Relaxed structures: Bi2InSbTe6

In Bi2InSbTe6, every Bi atom was replaced by Sc, Ga, Y or La. Each began in the structure of Bi2InSbTe6, and the atoms and the lattice relaxed within its symmetry.

Bi2InSbTe6 (Cm), relaxed in rVV10 (our DFT code):
{"group": "Cm", "cell": {"a": 20.646, "b": 4.441, "c": 7.664, "beta": 97.13}, "sites": [["Bi", "2a", 0.098, 0, 0.7001], ["Bi", "2a", 0.3985, 0.5, 0.3008], ["In", "2a", 0.4015, 0, 0.7993], ["Sb", "2a", 0.1003, 0.5, 0.1974], ["Te", "2a", 0.183, 0, 0.3852], ["Te", "2a", 0.1836, 0.5, 0.9021], ["Te", "2a", 0.3179, 0, 0.097], ["Te", "2a", 0.3211, 0.5, 0.6179], ["Te", "2a", 0.4977, 0.5, 0.993], ["Te", "2a", 0.4984, 0, 0.5073]]}

Bi2InSbTe6 (Cm), relaxed in LDA (CP2K):
{"group": "Cm", "cell": {"a": 19.985, "b": 4.315, "c": 7.458, "beta": 97.25}, "sites": [["Bi", "2a", 0.1012, 0, 0.6994], ["Bi", "2a", 0.4011, 0.5, 0.3], ["In", "2a", 0.0982, 0.5, 0.2002], ["Sb", "2a", 0.4012, 0, 0.8018], ["Te", "2a", 0.0017, 0.5, 0.4932], ["Te", "2a", 0.0031, 0, 0.0083], ["Te", "2a", 0.1797, 0, 0.3816], ["Te", "2a", 0.1837, 0.5, 0.9048], ["Te", "2a", 0.3144, 0, 0.0966], ["Te", "2a", 0.3157, 0.5, 0.6141]]}

Sc2InSbTe6 (Cm), relaxed in rVV10 (our DFT code):
{"group": "Cm", "cell": {"a": 20.638, "b": 4.227, "c": 7.491, "beta": 98.52}, "sites": [["In", "2a", 0.1108, 0.5, 0.1726], ["Sb", "2a", 0.3959, 0, 0.8083], ["Sc", "2a", 0.0872, 0, 0.6987], ["Sc", "2a", 0.412, 0.5, 0.3064], ["Te", "2a", 0.0042, 0, 0.0199], ["Te", "2a", 0.1689, 0, 0.4103], ["Te", "2a", 0.1742, 0.5, 0.8587], ["Te", "2a", 0.3219, 0.5, 0.5844], ["Te", "2a", 0.3279, 0, 0.129], ["Te", "2a", 0.497, 0, 0.5117]]}

Sc2InSbTe6 (Cm), relaxed in LDA (CP2K):
{"group": "Cm", "cell": {"a": 20.08, "b": 4.103, "c": 7.283, "beta": 98.52}, "sites": [["In", "2a", 0.1092, 0.5, 0.1727], ["Sb", "2a", 0.397, 0, 0.8077], ["Sc", "2a", 0.0874, 0, 0.7014], ["Sc", "2a", 0.4123, 0.5, 0.3072], ["Te", "2a", 0.0038, 0, 0.0185], ["Te", "2a", 0.1688, 0, 0.411], ["Te", "2a", 0.175, 0.5, 0.8606], ["Te", "2a", 0.3212, 0.5, 0.582], ["Te", "2a", 0.3276, 0, 0.1283], ["Te", "2a", 0.4976, 0, 0.5106]]}

Ga2InSbTe6 (Cm), unstable to distortion according to a learned potential, relaxed in rVV10 (our DFT code):
{"group": "Cm", "cell": {"a": 20.671, "b": 4.234, "c": 7.449, "beta": 96.25}, "sites": [["Ga", "2a", 0.1035, 0, 0.6791], ["Ga", "2a", 0.3765, 0.5, 0.2406], ["In", "2a", 0.1033, 0.5, 0.2041], ["Sb", "2a", 0.4138, 0, 0.799], ["Te", "2a", 0.0155, 0.5, 0.5451], ["Te", "2a", 0.1702, 0.5, 0.8831], ["Te", "2a", 0.1795, 0, 0.4036], ["Te", "2a", 0.3096, 0, 0.0833], ["Te", "2a", 0.336, 0.5, 0.5809], ["Te", "2a", 0.4921, 0.5, 0.0812]]}

Ga2InSbTe6 (Cm), unstable to distortion according to a learned potential, relaxed in LDA (CP2K):
{"group": "Cm", "cell": {"a": 20.029, "b": 4.113, "c": 7.21, "beta": 95.84}, "sites": [["Ga", "2a", 0.1207, 0, 0.7538], ["Ga", "2a", 0.3982, 0.5, 0.3215], ["In", "2a", 0.397, 0, 0.7909], ["Sb", "2a", 0.0866, 0.5, 0.1975], ["Te", "2a", 0.0068, 0, 0.9254], ["Te", "2a", 0.1659, 0, 0.4173], ["Te", "2a", 0.1892, 0.5, 0.9141], ["Te", "2a", 0.3191, 0.5, 0.596], ["Te", "2a", 0.3315, 0, 0.1191], ["Te", "2a", 0.485, 0, 0.4642]]}

Y2InSbTe6 (Cm), relaxed in rVV10 (our DFT code):
{"group": "Cm", "cell": {"a": 21.068, "b": 4.344, "c": 7.668, "beta": 98.5}, "sites": [["In", "2a", 0.3866, 0, 0.8312], ["Sb", "2a", 0.1057, 0.5, 0.1865], ["Te", "2a", 0.0039, 0.5, 0.4878], ["Te", "2a", 0.1766, 0.5, 0.8844], ["Te", "2a", 0.1789, 0, 0.3986], ["Te", "2a", 0.3215, 0, 0.1329], ["Te", "2a", 0.3302, 0.5, 0.6047], ["Te", "2a", 0.4948, 0.5, 0.9794], ["Y", "2a", 0.0899, 0, 0.6964], ["Y", "2a", 0.4119, 0.5, 0.2982]]}

Y2InSbTe6 (Cm), relaxed in LDA (CP2K):
{"group": "Cm", "cell": {"a": 20.575, "b": 4.213, "c": 7.439, "beta": 98.6}, "sites": [["In", "2a", 0.3894, 0, 0.8336], ["Sb", "2a", 0.1038, 0.5, 0.1865], ["Te", "2a", 0.0035, 0.5, 0.4867], ["Te", "2a", 0.1767, 0.5, 0.8845], ["Te", "2a", 0.1789, 0, 0.3998], ["Te", "2a", 0.3204, 0, 0.1309], ["Te", "2a", 0.3313, 0.5, 0.6067], ["Te", "2a", 0.4952, 0.5, 0.9801], ["Y", "2a", 0.0897, 0, 0.6947], ["Y", "2a", 0.4111, 0.5, 0.2965]]}

La2InSbTe6 (Cm), relaxed in rVV10 (our DFT code):
{"group": "Cm", "cell": {"a": 21.376, "b": 4.49, "c": 7.911, "beta": 97.84}, "sites": [["In", "2a", 0.3846, 0, 0.839], ["La", "2a", 0.0934, 0, 0.6957], ["La", "2a", 0.4103, 0.5, 0.2971], ["Sb", "2a", 0.1057, 0.5, 0.1779], ["Te", "2a", 0.0047, 0.5, 0.4875], ["Te", "2a", 0.1782, 0, 0.3739], ["Te", "2a", 0.1802, 0.5, 0.8953], ["Te", "2a", 0.317, 0, 0.1286], ["Te", "2a", 0.3306, 0.5, 0.6261], ["Te", "2a", 0.4954, 0.5, 0.9789]]}

La2InSbTe6 (Cm), relaxed in LDA (CP2K):
{"group": "Cm", "cell": {"a": 20.926, "b": 4.358, "c": 7.726, "beta": 97.48}, "sites": [["In", "2a", 0.3896, 0, 0.8481], ["La", "2a", 0.0936, 0, 0.691], ["La", "2a", 0.4082, 0.5, 0.2987], ["Sb", "2a", 0.1023, 0.5, 0.1744], ["Te", "2a", 0.0048, 0.5, 0.4827], ["Te", "2a", 0.1761, 0, 0.367], ["Te", "2a", 0.1798, 0.5, 0.8942], ["Te", "2a", 0.3155, 0, 0.1266], ["Te", "2a", 0.3344, 0.5, 0.6371], ["Te", "2a", 0.4958, 0.5, 0.9802]]}

Y2InSbTe6 (Cm), held on the lattice of Bi2InSbTe6, relaxed in r2SCAN+D3(BJ) (our DFT code):
{"group": "Cm", "cell": {"a": 20.857, "b": 4.334, "c": 7.496, "beta": 96.88}, "sites": [["In", "2a", 0.3903, 0, 0.8353], ["Sb", "2a", 0.1025, 0.5, 0.1789], ["Te", "2a", 0.0032, 0.5, 0.4913], ["Te", "2a", 0.1743, 0, 0.3803], ["Te", "2a", 0.175, 0.5, 0.877], ["Te", "2a", 0.3242, 0, 0.1386], ["Te", "2a", 0.3333, 0.5, 0.6215], ["Te", "2a", 0.4954, 0.5, 0.9819], ["Y", "2a", 0.0896, 0, 0.6913], ["Y", "2a", 0.4121, 0.5, 0.3038]]}

Y2InSbTe6 (Cm), held on the lattice of Bi2InSbTe6, relaxed in rVV10 (our DFT code):
{"group": "Cm", "cell": {"a": 20.622, "b": 4.442, "c": 7.665, "beta": 97.15}, "sites": [["In", "2a", 0.1148, 0.5, 0.1719], ["Sb", "2a", 0.3952, 0, 0.8179], ["Te", "2a", 0.0037, 0, 0.017], ["Te", "2a", 0.1715, 0, 0.3895], ["Te", "2a", 0.1775, 0.5, 0.8607], ["Te", "2a", 0.3217, 0.5, 0.6115], ["Te", "2a", 0.3223, 0, 0.1228], ["Te", "2a", 0.4971, 0, 0.5053], ["Y", "2a", 0.0874, 0, 0.6983], ["Y", "2a", 0.4088, 0.5, 0.305]]}

Y2InSbTe6 (Cm), held on the lattice of Bi2InSbTe6, relaxed in LDA (CP2K):
{"group": "Cm", "cell": {"a": 19.958, "b": 4.318, "c": 7.456, "beta": 97.25}, "sites": [["In", "2a", 0.3886, 0, 0.8293], ["Sb", "2a", 0.1033, 0.5, 0.1821], ["Te", "2a", 0.0024, 0.5, 0.4944], ["Te", "2a", 0.1783, 0.5, 0.8772], ["Te", "2a", 0.1789, 0, 0.3893], ["Te", "2a", 0.3213, 0, 0.1363], ["Te", "2a", 0.3286, 0.5, 0.6132], ["Te", "2a", 0.4963, 0.5, 0.9835], ["Y", "2a", 0.0912, 0, 0.6935], ["Y", "2a", 0.4112, 0.5, 0.3012]]}
